Relaxed structures: In2Fe2CSe

Biaxial strain was applied to In2Fe2CSe in the (001) plane. Positive strain is tensile. Indices refer to the conventional cell of the ordered crystal (P4mm). The atoms and the rest of the lattice relaxed, so that the only stress is the imposed one.

In2Fe2CSe (P4mm), -1.6% biaxial strain in the (001) plane, relaxed in PBEsol (VASP):
{"group": "P4mm", "cell": {"a": 3.514, "c": 8.284}, "sites": [["C", "1b", 0.5, 0.5, 0.1235], ["Fe", "2c", 0, 0.5, 0.0547], ["In", "1a", 0, 0, 0.3205], ["In", "1b", 0.5, 0.5, 0.5745], ["Se", "1a", 0, 0, 0.8722]]}

In2Fe2CSe (P4mm), -0.8% biaxial strain in the (001) plane, relaxed in PBEsol (VASP):
{"group": "P4mm", "cell": {"a": 3.542, "c": 8.216}, "sites": [["C", "1b", 0.5, 0.5, 0.1212], ["Fe", "2c", 0, 0.5, 0.0552], ["In", "1a", 0, 0, 0.3213], ["In", "1b", 0.5, 0.5, 0.5747], ["Se", "1a", 0, 0, 0.8723]]}

In2Fe2CSe (P4mm), +0.8% biaxial strain in the (001) plane, relaxed in PBEsol (VASP):
{"group": "P4mm", "cell": {"a": 3.599, "c": 8.075}, "sites": [["C", "1b", 0.5, 0.5, 0.1169], ["Fe", "2c", 0, 0.5, 0.0563], ["In", "1a", 0, 0, 0.3233], ["In", "1b", 0.5, 0.5, 0.5752], ["Se", "1a", 0, 0, 0.8722]]}

In2Fe2CSe (P4mm), +1.6% biaxial strain in the (001) plane, relaxed in PBEsol (VASP) (doubtful):
{"group": "P4mm", "cell": {"a": 3.628, "c": 7.994}, "sites": [["C", "1b", 0.5, 0.5, 0.1147], ["Fe", "2c", 0, 0.5, 0.0567], ["In", "1a", 0, 0, 0.3247], ["In", "1b", 0.5, 0.5, 0.5755], ["Se", "1a", 0, 0, 0.8717]]}

In2Fe2CSe (P4mm), +1.6% biaxial strain in the (001) plane, other dimensions held, relaxed in PBEsol (VASP):
{"group": "P4mm", "cell": {"a": 3.628, "c": 8.147}, "sites": [["C", "1b", 0.5, 0.5, 0.1147], ["Fe", "2c", 0, 0.5, 0.0577], ["In", "1a", 0, 0, 0.3219], ["In", "1b", 0.5, 0.5, 0.572], ["Se", "1a", 0, 0, 0.8761]]}
